Relaxed structures: HgZn2S3

One point defect at a time was put into HgZn2S3: S vacancy (site 3 of 4); Zn vacancy (site 1 of 3); Zn vacancy (site 2 of 3). The perfect cell has 48 atoms. Its lattice was held, and the atoms relaxed.

HgZn2S3 (Pmm2), relaxed in r2SCAN (our DFT code):
{"group": "Pmm2", "cell": {"a": 3.907, "b": 11.806, "c": 5.595}, "sites": [["Hg", "2h", 0.5, 0.1735, 0.5029], ["S", "1b", 0, 0.5, 0.263], ["S", "1c", 0.5, 0, 0.7696], ["S", "2g", 0, 0.1702, 0.2108], ["S", "2h", 0.5, 0.3478, 0.7683], ["Zn", "1a", 0, 0, 0.9972], ["Zn", "1d", 0.5, 0.5, 0.5014], ["Zn", "2g", 0, 0.342, 0.0024]]}

HgZn2S3 (Pmm2), relaxed in r2SCAN+SOC (our DFT code):
{"group": "Pmm2", "cell": {"a": 3.905, "b": 11.792, "c": 5.583}, "sites": [["Hg", "2h", 0.5, 0.1733, 0.5029], ["S", "1b", 0, 0.5, 0.2625], ["S", "1c", 0.5, 0, 0.7689], ["S", "2g", 0, 0.1701, 0.2124], ["S", "2h", 0.5, 0.3472, 0.7676], ["Zn", "1a", 0, 0, 0.9972], ["Zn", "1d", 0.5, 0.5, 0.5011], ["Zn", "2g", 0, 0.3417, 0.0023]]}

HgZn2S3 (Pmm2), relaxed in WC (SIESTA):
{"group": "Pmm2", "cell": {"a": 3.874, "b": 11.715, "c": 5.527}, "sites": [["Hg", "2h", 0.5, 0.175, 0.5028], ["S", "1b", 0, 0.5, 0.2643], ["S", "1c", 0.5, 0, 0.7652], ["S", "2g", 0, 0.1704, 0.2115], ["S", "2h", 0.5, 0.3477, 0.7691], ["Zn", "1a", 0, 0, 0.9953], ["Zn", "1d", 0.5, 0.5, 0.5019], ["Zn", "2g", 0, 0.3424, 0.0032]]}

A neutral S vacancy (site 3 of 4) in HgZn2S3 (Pmm2), 48-atom cell, relaxed in r2SCAN (our DFT code):
{"group": "Amm2", "cell": {"a": 11.806, "b": 15.628, "c": 11.19}, "sites": [["Hg", "4c", 0.1157, 0, 0.8334], ["Hg", "4c", 0.1718, 0, 0.3723], ["Hg", "8f", 0.1797, 0.2447, 0.881], ["S", "2a", 0, 0, 0.2405], ["S", "4c", 0.3343, 0, 0.7521], ["S", "4c", 0.3479, 0, 0.2434], ["S", "4d", 0, 0.2437, 0.2491], ["S", "4e", 0.5, 0.124, 0.4999], ["S", "4e", 0.5, 0.1257, 0.9939], ["S", "8f", 0.1678, 0.1169, 0.0137], ["S", "8f", 0.1693, 0.1236, 0.5241], ["S", "8f", 0.3472, 0.2475, 0.2414], ["Zn", "2b", 0.5, 0, 0.3781], ["Zn", "2b", 0.5, 0, 0.8752], ["Zn", "4d", 0, 0.1239, 0.1233], ["Zn", "4d", 0, 0.1491, 0.6138], ["Zn", "4e", 0.5, 0.2479, 0.376], ["Zn", "8f", 0.3382, 0.1228, 0.1203], ["Zn", "8f", 0.3418, 0.1231, 0.6322]]}

A neutral S vacancy (site 3 of 4) in HgZn2S3 (Pmm2), 48-atom cell, relaxed in PBEsol (our DFT code):
{"group": "Amm2", "cell": {"a": 11.722, "b": 15.536, "c": 11.101}, "sites": [["Hg", "4c", 0.1168, 0, 0.8336], ["Hg", "4c", 0.1716, 0, 0.3725], ["Hg", "8f", 0.1782, 0.2462, 0.8819], ["S", "2a", 0, 0, 0.24], ["S", "4c", 0.3337, 0, 0.7522], ["S", "4c", 0.3474, 0, 0.2432], ["S", "4d", 0, 0.2435, 0.2491], ["S", "4e", 0.5, 0.124, 0.4999], ["S", "4e", 0.5, 0.1258, 0.9936], ["S", "8f", 0.1676, 0.1163, 0.0115], ["S", "8f", 0.1693, 0.1232, 0.5241], ["S", "8f", 0.3462, 0.2473, 0.2417], ["Zn", "2b", 0.5, 0, 0.378], ["Zn", "2b", 0.5, 0, 0.8752], ["Zn", "4d", 0, 0.1242, 0.1222], ["Zn", "4d", 0, 0.1452, 0.6187], ["Zn", "4e", 0.5, 0.2477, 0.3755], ["Zn", "8f", 0.3379, 0.1229, 0.1199], ["Zn", "8f", 0.3419, 0.1232, 0.6323]]}

A neutral S vacancy (site 3 of 4) in HgZn2S3 (Pmm2), 48-atom cell, relaxed in r2SCAN+SOC (our DFT code):
{"group": "Amm2", "cell": {"a": 11.792, "b": 15.62, "c": 11.167}, "sites": [["Hg", "4c", 0.1154, 0, 0.8341], ["Hg", "4c", 0.1716, 0, 0.3723], ["Hg", "8f", 0.1792, 0.245, 0.8809], ["S", "2a", 0, 0, 0.2408], ["S", "4c", 0.3334, 0, 0.7525], ["S", "4c", 0.3473, 0, 0.2437], ["S", "4d", 0, 0.2439, 0.2492], ["S", "4e", 0.5, 0.1239, 0.5002], ["S", "4e", 0.5, 0.1257, 0.994], ["S", "8f", 0.1676, 0.1171, 0.0129], ["S", "8f", 0.1693, 0.1236, 0.5233], ["S", "8f", 0.3466, 0.2475, 0.2418], ["Zn", "2b", 0.5, 0, 0.3782], ["Zn", "2b", 0.5, 0, 0.8752], ["Zn", "4d", 0, 0.124, 0.1232], ["Zn", "4d", 0, 0.1481, 0.6145], ["Zn", "4e", 0.5, 0.2478, 0.3761], ["Zn", "8f", 0.3379, 0.1228, 0.1203], ["Zn", "8f", 0.3414, 0.123, 0.6323]]}

A neutral S vacancy (site 3 of 4) in HgZn2S3 (Pmm2), 48-atom cell, relaxed in WC (SIESTA):
{"group": "Amm2", "cell": {"a": 11.715, "b": 15.495, "c": 11.055}, "sites": [["Hg", "4c", 0.1165, 0, 0.8247], ["Hg", "4c", 0.1726, 0, 0.3714], ["Hg", "8f", 0.1769, 0.2478, 0.3881], ["S", "2a", 0, 0, 0.2386], ["S", "4c", 0.3341, 0, 0.7532], ["S", "4c", 0.347, 0, 0.2407], ["S", "4d", 0, 0.2454, 0.2505], ["S", "4e", 0.5, 0.1243, 0.4996], ["S", "4e", 0.5, 0.1277, 0.9902], ["S", "8f", 0.165, 0.1139, 0.0034], ["S", "8f", 0.1661, 0.1198, 0.5307], ["S", "8f", 0.3424, 0.2451, 0.2404], ["Zn", "2b", 0.5, 0, 0.3767], ["Zn", "2b", 0.5, 0, 0.8762], ["Zn", "4d", 0, 0.1263, 0.6456], ["Zn", "4d", 0, 0.1265, 0.1199], ["Zn", "4e", 0.5, 0.2458, 0.3694], ["Zn", "8f", 0.3362, 0.1219, 0.1143], ["Zn", "8f", 0.3419, 0.1237, 0.6328]]}

A neutral Zn vacancy (site 1 of 3) in HgZn2S3 (Pmm2), 48-atom cell, relaxed in r2SCAN (our DFT code):
{"group": "Amm2", "cell": {"a": 11.806, "b": 15.628, "c": 11.19}, "sites": [["Hg", "8f", 0.1632, 0.1255, 0.2416], ["Hg", "8f", 0.1728, 0.1181, 0.7566], ["S", "2b", 0.5, 0, 0.3687], ["S", "2b", 0.5, 0, 0.8681], ["S", "4c", 0.1664, 0, 0.9048], ["S", "4c", 0.1697, 0, 0.3913], ["S", "4d", 0, 0.1205, 0.1034], ["S", "4d", 0, 0.1246, 0.6181], ["S", "4e", 0.5, 0.25, 0.8692], ["S", "8f", 0.1694, 0.2486, 0.3924], ["S", "8f", 0.3459, 0.1248, 0.6169], ["S", "8f", 0.3468, 0.1251, 0.1166], ["Zn", "2a", 0, 0, 0.5016], ["Zn", "4c", 0.3409, 0, 0.9966], ["Zn", "4c", 0.3409, 0, 0.4983], ["Zn", "4d", 0, 0.2494, 0.0044], ["Zn", "4e", 0.5, 0.125, 0.7487], ["Zn", "4e", 0.5, 0.1254, 0.2491], ["Zn", "8f", 0.3406, 0.2499, 0.499]]}

A neutral Zn vacancy (site 1 of 3) in HgZn2S3 (Pmm2), 48-atom cell, relaxed in PBEsol (our DFT code):
{"group": "Amm2", "cell": {"a": 11.722, "b": 15.536, "c": 11.101}, "sites": [["Hg", "8f", 0.1629, 0.1255, 0.2415], ["Hg", "8f", 0.1728, 0.1178, 0.7571], ["S", "2b", 0.5, 0, 0.3688], ["S", "2b", 0.5, 0, 0.8684], ["S", "4c", 0.1635, 0, 0.9063], ["S", "4c", 0.1695, 0, 0.3904], ["S", "4d", 0, 0.1186, 0.102], ["S", "4d", 0, 0.1247, 0.6187], ["S", "4e", 0.5, 0.2499, 0.3694], ["S", "8f", 0.169, 0.2485, 0.3915], ["S", "8f", 0.3452, 0.1247, 0.6173], ["S", "8f", 0.3462, 0.1251, 0.1165], ["Zn", "2a", 0, 0, 0.5019], ["Zn", "4c", 0.3398, 0, 0.9961], ["Zn", "4c", 0.3405, 0, 0.4983], ["Zn", "4d", 0, 0.2489, 0.0052], ["Zn", "4e", 0.5, 0.125, 0.749], ["Zn", "4e", 0.5, 0.1253, 0.2491], ["Zn", "8f", 0.3402, 0.2499, 0.4988]]}

A neutral Zn vacancy (site 1 of 3) in HgZn2S3 (Pmm2), 48-atom cell, relaxed in r2SCAN+SOC (our DFT code):
{"group": "Amm2", "cell": {"a": 11.792, "b": 15.62, "c": 11.167}, "sites": [["Hg", "8f", 0.1632, 0.1254, 0.2418], ["Hg", "8f", 0.1727, 0.1182, 0.7565], ["S", "2b", 0.5, 0, 0.3689], ["S", "2b", 0.5, 0, 0.8683], ["S", "4c", 0.1659, 0, 0.9037], ["S", "4c", 0.1696, 0, 0.3906], ["S", "4d", 0, 0.1207, 0.1044], ["S", "4d", 0, 0.1246, 0.6184], ["S", "4e", 0.5, 0.25, 0.8694], ["S", "8f", 0.1692, 0.2487, 0.3916], ["S", "8f", 0.3453, 0.1248, 0.6172], ["S", "8f", 0.3462, 0.1251, 0.1168], ["Zn", "2a", 0, 0, 0.5015], ["Zn", "4c", 0.3403, 0, 0.9965], ["Zn", "4c", 0.3407, 0, 0.4985], ["Zn", "4d", 0, 0.2494, 0.0044], ["Zn", "4e", 0.5, 0.125, 0.7489], ["Zn", "4e", 0.5, 0.1253, 0.2491], ["Zn", "8f", 0.3404, 0.2499, 0.499]]}

A neutral Zn vacancy (site 1 of 3) in HgZn2S3 (Pmm2), 48-atom cell, relaxed in WC (SIESTA):
{"group": "Amm2", "cell": {"a": 11.715, "b": 15.495, "c": 11.055}, "sites": [["Hg", "8f", 0.1609, 0.1236, 0.2392], ["Hg", "8f", 0.1744, 0.1137, 0.7592], ["S", "2b", 0.5, 0, 0.368], ["S", "2b", 0.5, 0, 0.8675], ["S", "4c", 0.1594, 0, 0.9148], ["S", "4c", 0.169, 0, 0.3911], ["S", "4d", 0, 0.1161, 0.0963], ["S", "4d", 0, 0.125, 0.6219], ["S", "4e", 0.5, 0.2499, 0.3705], ["S", "8f", 0.1685, 0.2483, 0.3883], ["S", "8f", 0.3441, 0.1244, 0.6181], ["S", "8f", 0.3458, 0.1254, 0.1166], ["Zn", "2a", 0, 0, 0.5045], ["Zn", "4c", 0.3406, 0, 0.9962], ["Zn", "4c", 0.3416, 0, 0.4981], ["Zn", "4d", 0, 0.2495, 0.0038], ["Zn", "4e", 0.5, 0.1257, 0.7485], ["Zn", "4e", 0.5, 0.1261, 0.249], ["Zn", "8f", 0.3386, 0.2496, 0.4982]]}

A neutral Zn vacancy (site 2 of 3) in HgZn2S3 (Pmm2), 48-atom cell, relaxed in r2SCAN (our DFT code):
47
Lattice="-7.8141 0 -5.5952 7.8141 0 -5.5952 0 -11.8059 0" pbc="T T T"
Zn 0 -11.798 -11.179
Zn 0 -4.111 -11.136
S 0 -9.764 -10.122
S 0 -2.021 -10.014
S 0 -5.894 -9.698
Hg -1.85 -9.735 -8.478
Hg 1.85 -9.735 -8.478
Zn -1.904 -5.908 -8.409
Zn 1.904 -5.908 -8.409
Hg -1.936 -2.048 -8.361
Hg 1.936 -2.048 -8.361
S -5.863 -11.794 -6.904
S -1.951 -11.784 -6.901
S 1.951 -11.784 -6.901
S 5.863 -11.794 -6.904
S -1.943 -7.726 -6.907
S 1.943 -7.726 -6.907
S -5.867 -4.106 -6.893
S -1.964 -4.107 -6.879
S 1.964 -4.107 -6.879
S 5.867 -4.106 -6.893
S -5.883 -7.684 -6.837
S 5.883 -7.684 -6.837
Zn -3.912 -11.8 -5.623
Zn 0 -11.802 -5.613
Zn 3.912 -11.8 -5.623
Zn -3.928 -7.778 -5.623
Zn 0 -7.795 -5.576
Zn 3.928 -7.778 -5.623
Zn -3.92 -4.058 -5.567
Zn 0 -4.068 -5.575
Zn 3.92 -4.058 -5.567
S -3.893 -9.806 -4.405
S 0 -9.819 -4.375
S 3.893 -9.806 -4.405
S -3.912 -2.008 -4.411
S 0 -2.019 -4.415
S 3.912 -2.008 -4.411
S -3.913 -5.918 -4.12
S 0 -5.924 -4.111
S 3.913 -5.918 -4.12
Zn -1.971 -5.955 -2.759
Zn 1.971 -5.955 -2.759
Hg -1.956 -2.05 -2.771
Hg 1.956 -2.05 -2.771
Hg -1.97 -9.625 -2.725
Hg 1.97 -9.625 -2.725

A neutral Zn vacancy (site 2 of 3) in HgZn2S3 (Pmm2), 48-atom cell, relaxed in PBEsol (our DFT code):
47
Lattice="-7.768 0 -5.5504 7.768 0 -5.5504 0 -11.7219 0" pbc="T T T"
Zn 0 -11.701 -11.078
Zn 0 -4.08 -11.044
S 0 -9.66 -10.052
S 0 -2.005 -9.926
S 0 -5.886 -9.648
Hg -1.838 -9.673 -8.412
Hg 1.838 -9.673 -8.412
Zn -1.887 -5.867 -8.35
Zn 1.887 -5.867 -8.35
Hg -1.929 -2.033 -8.299
Hg 1.929 -2.033 -8.299
S -1.938 -11.698 -6.851
S 1.938 -11.698 -6.851
S -1.934 -7.674 -6.857
S 1.934 -7.674 -6.857
S -5.83 -11.707 -6.846
S 5.83 -11.707 -6.846
S -5.875 -7.637 -6.765
S 5.875 -7.637 -6.765
S -5.832 -4.073 -6.838
S -1.95 -4.075 -6.831
S 1.95 -4.075 -6.831
S 5.832 -4.073 -6.838
Zn -3.887 -11.713 -5.576
Zn 0 -11.716 -5.567
Zn 3.887 -11.713 -5.576
Zn -3.909 -7.723 -5.585
Zn 3.909 -7.723 -5.585
Zn 0 -7.738 -5.535
Zn -3.894 -4.03 -5.524
Zn 0 -4.038 -5.531
Zn 3.894 -4.03 -5.524
S -3.869 -9.732 -4.36
S 3.869 -9.732 -4.36
S -3.885 -1.994 -4.369
S 0 -2.003 -4.371
S 3.885 -1.994 -4.369
S 0 -9.746 -4.333
S -3.889 -5.88 -4.087
S 0 -5.882 -4.077
S 3.889 -5.88 -4.087
Hg -1.959 -9.562 -2.703
Hg 1.959 -9.562 -2.703
Zn -1.958 -5.92 -2.734
Zn 1.958 -5.92 -2.734
Hg -1.943 -2.032 -2.747
Hg 1.943 -2.032 -2.747

A neutral Zn vacancy (site 2 of 3) in HgZn2S3 (Pmm2), 48-atom cell, relaxed in r2SCAN+SOC (our DFT code):
47
Lattice="-7.8102 0 -5.5835 7.8102 0 -5.5835 0 -11.7918 0" pbc="T T T"
Zn 0 -11.782 -11.154
Zn 0 -4.103 -11.113
S 0 -9.753 -10.088
S 0 -2.017 -9.984
S 0 -5.893 -9.685
Hg -1.851 -9.726 -8.459
Hg 1.851 -9.726 -8.459
Zn -1.901 -5.901 -8.395
Zn 1.901 -5.901 -8.395
Hg -1.935 -2.045 -8.344
Hg 1.935 -2.045 -8.344
S -5.861 -11.779 -6.893
S -1.95 -11.771 -6.891
S 1.95 -11.771 -6.891
S 5.861 -11.779 -6.893
S -1.943 -7.722 -6.896
S 1.943 -7.722 -6.896
S -5.864 -4.094 -6.882
S -1.963 -4.096 -6.869
S 1.963 -4.096 -6.869
S 5.864 -4.094 -6.882
S -5.881 -7.683 -6.826
S 5.881 -7.683 -6.826
Zn -3.91 -11.786 -5.611
Zn 0 -11.79 -5.602
Zn 3.91 -11.786 -5.611
Zn -3.928 -7.771 -5.612
Zn 0 -7.788 -5.566
Zn 3.928 -7.771 -5.612
Zn 0 -4.059 -5.563
Zn -3.918 -4.049 -5.557
Zn 3.918 -4.049 -5.557
S -3.892 -9.795 -4.386
S 0 -9.809 -4.36
S 3.892 -9.795 -4.386
S -3.91 -2.004 -4.393
S 0 -2.014 -4.396
S 3.91 -2.004 -4.393
S -3.911 -5.911 -4.114
S 0 -5.917 -4.105
S 3.911 -5.911 -4.114
Zn -1.969 -5.949 -2.754
Zn 1.969 -5.949 -2.754
Hg -1.955 -2.045 -2.765
Hg 1.955 -2.045 -2.765
Hg -1.968 -9.617 -2.722
Hg 1.968 -9.617 -2.722

A neutral Zn vacancy (site 2 of 3) in HgZn2S3 (Pmm2), 48-atom cell, relaxed in WC (SIESTA):
47
Lattice="-7.7476 0 -5.5273 7.7476 0 -5.5273 0 -11.7149 0" pbc="T T T"
Zn 0 -11.706 -11.046
Zn 0 -4.094 -10.98
S 0 -9.595 -10.134
S 0 -2.008 -9.878
S 0 -5.952 -9.642
Hg -1.756 -9.626 -8.413
Hg 1.756 -9.626 -8.413
Zn -1.875 -5.882 -8.321
Zn 1.875 -5.882 -8.321
Hg -1.944 -2.045 -8.259
Hg 1.944 -2.045 -8.259
S -1.92 -11.664 -6.87
S 1.92 -11.664 -6.87
S -5.807 -11.685 -6.84
S 5.807 -11.685 -6.84
S -1.938 -7.679 -6.819
S 1.938 -7.679 -6.819
S -5.817 -4.067 -6.804
S -1.942 -4.088 -6.811
S 1.942 -4.088 -6.811
S 5.817 -4.067 -6.804
S -5.931 -7.617 -6.657
S 5.931 -7.617 -6.657
Zn -3.86 -11.689 -5.569
Zn 3.86 -11.689 -5.569
Zn 0 -0.003 -5.559
Zn -3.919 -7.731 -5.549
Zn 0 -7.739 -5.5
Zn 3.919 -7.731 -5.549
Zn -3.881 -4.051 -5.493
Zn 0 -4.051 -5.507
Zn 3.881 -4.051 -5.493
S -3.869 -1.994 -4.373
S 0 -2.009 -4.36
S 3.869 -1.994 -4.373
S -3.863 -9.727 -4.312
S 0 -9.746 -4.306
S 3.863 -9.727 -4.312
S -3.865 -5.893 -4.047
S 0 -5.888 -4.046
S 3.865 -5.893 -4.047
Hg -1.947 -9.497 -2.673
Hg 1.947 -9.497 -2.673
Zn -1.942 -5.933 -2.692
Zn 1.942 -5.933 -2.692
Hg -1.946 -2.033 -2.735
Hg 1.946 -2.033 -2.735
